Crystal record: Co3Ni5Al4 (P3m1)

This crystal was built from Co3Ni5Ge4 (P3m1; itself made from Ni2Ge by substitution) by replacing Ge by Al.

Method
r2SCAN: meta-GGA DFT (VASP), gave the structure
PBEsol: plane-wave DFT (VASP), relaxed for itself

Computing times, on virtual CPUs of a shared Intel Xeon server
Method | k-points | One run
r2SCAN (VASP) | 10×10×3 | not given
PBEsol (VASP) | 10×10×3 | not given
PBEsol+DMFT (w2dynamics) | 12×12×4 | 19 min on 16 CPUs
One run is the wall time to compute the 12-atom cell from scratch, at fixed geometry with those k-points, plus any analysis of its bands, orbitals and charges, which differs between methods. DMFT's k-points and times are for primitive cells, which can have fewer atoms, and one run covers its bands and all the iterations of its loop.

In a related crystal, the spin moment per atom still moved on a denser k-mesh. r2SCAN tends to overstate a metal's moments. Bulk Co3Ni5Al4 was computed with parallel spins. At its relaxed geometry under PBEsol, one antiparallel start ends about 70 meV per magnetic atom higher, and no other order was tried. That test may not hold for r2SCAN, which finds much larger moments.

Structure
data_Co3Ni5Al4
_symmetry_space_group_name_H-M 'P3m1'
_symmetry_Int_Tables_number 156
_cell_length_a 4.007
_cell_length_b 4.007
_cell_length_c 9.831
_cell_angle_alpha 90
_cell_angle_beta 90
_cell_angle_gamma 120
loop_
_atom_site_label
_atom_site_fract_x
_atom_site_fract_y
_atom_site_fract_z
Co1 0 0 0.9987
Co2 0 0 0.2489
Co3 0.3333 0.6667 0.9171
Ni1 0.6667 0.3333 0.0885
Ni2 0.3333 0.6667 0.4102
Ni3 0.6667 0.3333 0.5898
Ni4 0 0 0.498
Ni5 0 0 0.7478
Al1 0.6667 0.3333 0.3445
Al2 0.3333 0.6667 0.1632
Al3 0.6667 0.3333 0.8371
Al4 0.3333 0.6667 0.6563

Properties
Method | Formation energy (eV/atom) | Spin moment per atom (μB) | Volume per atom (Å³)
r2SCAN | −0.431 | 0.42 | 11.39
PBEsol | −0.428 | 0.26 | 11.15

It has no band gap in r2SCAN, and the states at the Fermi level are mainly Ni d and Co d. Dynamical mean-field theory (PBEsol+DMFT in w2dynamics; U = 7.3 eV and J = 0.88 eV on Co d; U = 8.5 eV and J = 0.93 eV on Ni d) describes the paramagnet at 600 K. Such results depend on U and J. The paramagnet is a metal whose quasiparticles are damped, so its mass enhancement is rough. It has a mass enhancement of 3.3 and unscreened d moments of up to 1.6 μB.

Stability
At 0 K, the machine-learned potential SevenNet-l3i5 finds no imaginary vibration in a supercell of 48 atoms.